Relaxed structures: NiCu2Al

In NiCu2Al, every Cu atom was replaced by Ru or Ag. Each began in the structure of NiCu2Al, and the atoms and the lattice relaxed within its symmetry.

NiCu2Al (F-43m), relaxed in LDA (SIESTA):
{"group": "F-43m", "cell": {"a": 5.642}, "sites": [["Al", "4a", 0, 0, 0], ["Cu", "4b", 0, 0, 0.5], ["Cu", "4d", 0.25, 0.25, 0.75], ["Ni", "4c", 0.25, 0.25, 0.25]]}

NiRu2Al (F-43m), unstable to distortion according to a learned potential, relaxed in r2SCAN (our DFT code):
{"group": "F-43m", "cell": {"a": 5.916}, "sites": [["Al", "4a", 0, 0, 0], ["Ni", "4c", 0.25, 0.25, 0.25], ["Ru", "4b", 0, 0, 0.5], ["Ru", "4d", 0.25, 0.25, 0.75]]}

NiRu2Al (F-43m), unstable to distortion according to a learned potential, relaxed in LDA (SIESTA):
{"group": "F-43m", "cell": {"a": 5.869}, "sites": [["Al", "4a", 0, 0, 0], ["Ni", "4c", 0.25, 0.25, 0.25], ["Ru", "4b", 0, 0, 0.5], ["Ru", "4d", 0.25, 0.25, 0.75]]}

NiAg2Al (F-43m), unstable to distortion according to a learned potential, relaxed in r2SCAN (our DFT code):
{"group": "F-43m", "cell": {"a": 6.175}, "sites": [["Ag", "4b", 0, 0, 0.5], ["Ag", "4d", 0.25, 0.25, 0.75], ["Al", "4a", 0, 0, 0], ["Ni", "4c", 0.25, 0.25, 0.25]]}

NiAg2Al (F-43m), unstable to distortion according to a learned potential, relaxed in LDA (SIESTA):
{"group": "F-43m", "cell": {"a": 6.094}, "sites": [["Ag", "4b", 0, 0, 0.5], ["Ag", "4d", 0.25, 0.25, 0.75], ["Al", "4a", 0, 0, 0], ["Ni", "4c", 0.25, 0.25, 0.25]]}

NiAg2Al (F-43m), held on the lattice of NiCu2Al, spin-polarized, relaxed in PBEsol (our DFT code):
{"group": "F-43m", "cell": {"a": 5.701}, "sites": [["Ag", "4b", 0, 0, 0.5], ["Ag", "4d", 0.25, 0.25, 0.75], ["Al", "4a", 0, 0, 0], ["Ni", "4c", 0.25, 0.25, 0.25]]}

NiAg2Al (F-43m), held on the lattice of NiCu2Al, spin-polarized, relaxed in r2SCAN (our DFT code):
{"group": "F-43m", "cell": {"a": 5.713}, "sites": [["Ag", "4b", 0, 0, 0.5], ["Ag", "4d", 0.25, 0.25, 0.75], ["Al", "4a", 0, 0, 0], ["Ni", "4c", 0.25, 0.25, 0.25]]}

NiAg2Al (F-43m), held on the lattice of NiCu2Al, spin-polarized, relaxed in LDA (SIESTA):
{"group": "F-43m", "cell": {"a": 5.642}, "sites": [["Ag", "4b", 0, 0, 0.5], ["Ag", "4d", 0.25, 0.25, 0.75], ["Al", "4a", 0, 0, 0], ["Ni", "4c", 0.25, 0.25, 0.25]]}
